Relaxed structures: Hf2ZnC

Films of Hf2ZnC with (10-10) faces were cut to different thicknesses. Each has the bulk's composition, and bare surfaces. Indices refer to the conventional cell of the ordered crystal (P63/mmc). The in-plane lattice was held at the bulk's, and all atoms relaxed.

The (10-10) surface of Hf2ZnC (P63/mmc), 5.6 Å film, relaxed in r2SCAN:
16
Lattice="3.2583 0 0 0 14.1777 0 0 0 17.663" pbc="T T F"
Zn 0 3.544 6.37
Hf 0 9.026 7.188
Hf 0 12.24 7.188
C 1.629 7.597 7.435
C 1.629 13.669 7.435
Hf 0 0.988 7.943
Hf 0 6.101 7.943
Zn 1.629 3.544 8.23
Zn 0 10.633 9.433
Hf 1.629 8.077 9.72
Hf 1.629 13.19 9.72
C 0 0.509 10.228
C 0 6.58 10.228
Hf 1.629 1.937 10.475
Hf 1.629 5.151 10.475
Zn 1.629 10.633 11.293

The (10-10) surface of Hf2ZnC (P63/mmc), 5.6 Å film, relaxed in PBEsol:
16
Lattice="3.2319 0 0 0 14.1041 0 0 0 17.663" pbc="T T F"
Zn 0 3.526 6.355
Hf 0 8.976 7.208
Hf 0 12.18 7.208
C 1.616 7.542 7.446
C 1.616 13.614 7.446
Hf 0 0.993 7.956
Hf 0 6.059 7.956
Zn 1.616 3.526 8.229
Zn 0 10.578 9.434
Hf 1.616 8.045 9.707
Hf 1.616 13.111 9.707
C 0 0.49 10.217
C 0 6.562 10.217
Hf 1.616 1.924 10.455
Hf 1.616 5.128 10.455
Zn 1.616 10.578 11.308

The (10-10) surface of Hf2ZnC (P63/mmc), 8.4 Å film, relaxed in r2SCAN:
24
Lattice="3.2583 0 0 0 14.1777 0 0 0 20.4608" pbc="T T F"
Hf 0 8.946 6.852
Hf 0 12.321 6.852
Zn 0 3.544 7.055
C 1.629 7.605 7.383
C 1.629 13.662 7.383
Hf 0 0.891 8.177
Hf 0 6.198 8.177
Zn 1.629 3.544 8.998
Zn 0 10.633 9.071
Hf 1.629 8.456 9.561
Hf 1.629 12.81 9.561
C 0 0 10.23
C 0 7.089 10.23
Hf 1.629 1.367 10.9
Hf 1.629 5.721 10.9
Zn 0 3.544 11.39
Zn 1.629 10.633 11.462
Hf 0 7.98 12.284
Hf 0 13.286 12.284
C 1.629 0.516 13.078
C 1.629 6.573 13.078
Zn 0 10.633 13.406
Hf 0 1.857 13.609
Hf 0 5.232 13.609

The (10-10) surface of Hf2ZnC (P63/mmc), 8.4 Å film, relaxed in PBEsol:
24
Lattice="3.2319 0 0 0 14.1041 0 0 0 20.4608" pbc="T T F"
Hf 0 8.899 6.873
Hf 0 12.257 6.873
Zn 0 3.526 7.066
C 1.616 7.554 7.41
C 1.616 13.602 7.41
Hf 0 0.889 8.192
Hf 0 6.163 8.192
Zn 1.616 3.526 9.015
Zn 0 10.578 9.073
Hf 1.616 8.414 9.562
Hf 1.616 12.742 9.562
C 0 0 10.23
C 0 7.052 10.23
Hf 1.616 1.362 10.898
Hf 1.616 5.69 10.898
Zn 0 3.526 11.388
Zn 1.616 10.578 11.445
Hf 0 7.941 12.269
Hf 0 13.215 12.269
C 1.616 0.502 13.051
C 1.616 6.55 13.051
Zn 0 10.578 13.395
Hf 0 1.847 13.588
Hf 0 5.205 13.588

The (10-10) surface of Hf2ZnC (P63/mmc), 11.2 Å film, relaxed in r2SCAN:
32
Lattice="3.2583 0 0 0 14.1777 0 0 0 23.2587" pbc="T T F"
Hf 0 8.934 6.795
Hf 0 12.333 6.795
Zn 0 3.544 7.203
C 1.629 7.564 7.338
C 1.629 13.702 7.338
Hf 0 0.894 8.178
Hf 0 6.195 8.178
Zn 0 10.633 9.085
Zn 1.629 3.544 9.228
Hf 1.629 8.47 9.449
Hf 1.629 12.797 9.449
C 0 7.125 10.226
C 0 14.142 10.226
Hf 1.629 1.245 11.059
Hf 1.629 5.844 11.059
Zn 1.629 10.633 11.4
Zn 0 3.544 11.859
Hf 0 8.333 12.2
Hf 0 12.933 12.2
C 1.629 0.036 13.032
C 1.629 7.053 13.032
Hf 0 1.381 13.809
Hf 0 5.708 13.809
Zn 0 10.633 14.03
Zn 1.629 3.544 14.174
Hf 1.629 7.982 15.081
Hf 1.629 13.284 15.081
C 0 0.476 15.921
C 0 6.613 15.921
Zn 1.629 10.633 16.056
Hf 1.629 1.845 16.463
Hf 1.629 5.244 16.463

The (10-10) surface of Hf2ZnC (P63/mmc), 11.2 Å film, relaxed in PBEsol:
32
Lattice="3.2319 0 0 0 14.1041 0 0 0 23.2587" pbc="T T F"
Hf 0 8.887 6.833
Hf 0 12.269 6.833
Zn 0 3.526 7.237
C 1.616 7.508 7.37
C 1.616 13.648 7.37
Hf 0 0.894 8.203
Hf 0 6.158 8.203
Zn 0 10.578 9.107
Zn 1.616 3.526 9.276
Hf 1.616 8.422 9.459
Hf 1.616 12.734 9.459
C 0 7.09 10.24
C 0 14.066 10.24
Hf 1.616 1.236 11.069
Hf 1.616 5.816 11.069
Zn 1.616 10.578 11.416
Zn 0 3.526 11.842
Hf 0 8.288 12.189
Hf 0 12.868 12.189
C 1.616 0.038 13.019
C 1.616 7.014 13.019
Hf 0 1.37 13.8
Hf 0 5.682 13.8
Zn 0 10.578 13.983
Zn 1.616 3.526 14.152
Hf 1.616 7.946 15.056
Hf 1.616 13.21 15.056
C 0 0.456 15.889
C 0 6.596 15.889
Zn 1.616 10.578 16.022
Hf 1.616 1.835 16.426
Hf 1.616 5.217 16.426

The (10-10) surface of Hf2ZnC (P63/mmc), 14.0 Å film, relaxed in r2SCAN:
40
Lattice="3.2583 0 0 0 14.1777 0 0 0 26.0565" pbc="T T F"
Hf 0 8.952 6.857
Hf 0 12.315 6.857
Zn 0 3.544 7.106
C 1.629 7.549 7.31
C 1.629 13.717 7.31
Hf 0 0.917 8.144
Hf 0 6.172 8.144
Zn 1.629 3.544 9.09
Zn 0 10.633 9.296
Hf 1.629 8.414 9.436
Hf 1.629 12.853 9.436
C 0 0.054 10.214
C 0 7.035 10.214
Hf 1.629 1.31 11.091
Hf 1.629 5.779 11.091
Zn 1.629 10.633 11.477
Hf 0 8.311 12.097
Hf 0 12.956 12.097
Zn 0 3.544 12.203
C 1.629 0 13.028
C 1.629 7.089 13.028
Zn 0 10.633 13.854
Hf 0 1.222 13.959
Hf 0 5.867 13.959
Zn 1.629 3.544 14.58
Hf 1.629 8.399 14.965
Hf 1.629 12.867 14.965
C 0 7.143 15.842
C 0 14.124 15.842
Hf 1.629 1.325 16.62
Hf 1.629 5.764 16.62
Zn 0 3.544 16.76
Zn 1.629 10.633 16.966
Hf 0 8.006 17.913
Hf 0 13.261 17.913
C 1.629 0.46 18.747
C 1.629 6.628 18.747
Zn 0 10.633 18.951
Hf 0 1.863 19.199
Hf 0 5.226 19.199

The (10-10) surface of Hf2ZnC (P63/mmc), 14.0 Å film, relaxed in PBEsol:
40
Lattice="3.2319 0 0 0 14.1041 0 0 0 26.0565" pbc="T T F"
Hf 0 8.915 6.926
Hf 0 12.241 6.926
Zn 0 3.526 7.147
C 1.616 7.499 7.361
C 1.616 13.657 7.361
Hf 0 0.917 8.181
Hf 0 6.135 8.181
Zn 1.616 3.526 9.171
Zn 0 10.578 9.364
Hf 1.616 8.368 9.467
Hf 1.616 12.788 9.467
C 0 0.055 10.238
C 0 6.997 10.238
Hf 1.616 1.304 11.116
Hf 1.616 5.749 11.116
Zn 1.616 10.578 11.543
Hf 0 8.266 12.1
Hf 0 12.89 12.1
Zn 0 3.526 12.195
C 1.616 0 13.028
C 1.616 7.052 13.028
Zn 0 10.578 13.862
Hf 0 1.214 13.956
Hf 0 5.838 13.956
Zn 1.616 3.526 14.513
Hf 1.616 8.356 14.94
Hf 1.616 12.801 14.94
C 0 7.107 15.818
C 0 14.049 15.818
Hf 1.616 1.316 16.589
Hf 1.616 5.736 16.589
Zn 0 3.526 16.693
Zn 1.616 10.578 16.885
Hf 0 7.969 17.875
Hf 0 13.187 17.875
C 1.616 0.447 18.696
C 1.616 6.605 18.696
Zn 0 10.578 18.909
Hf 0 1.863 19.13
Hf 0 5.189 19.13
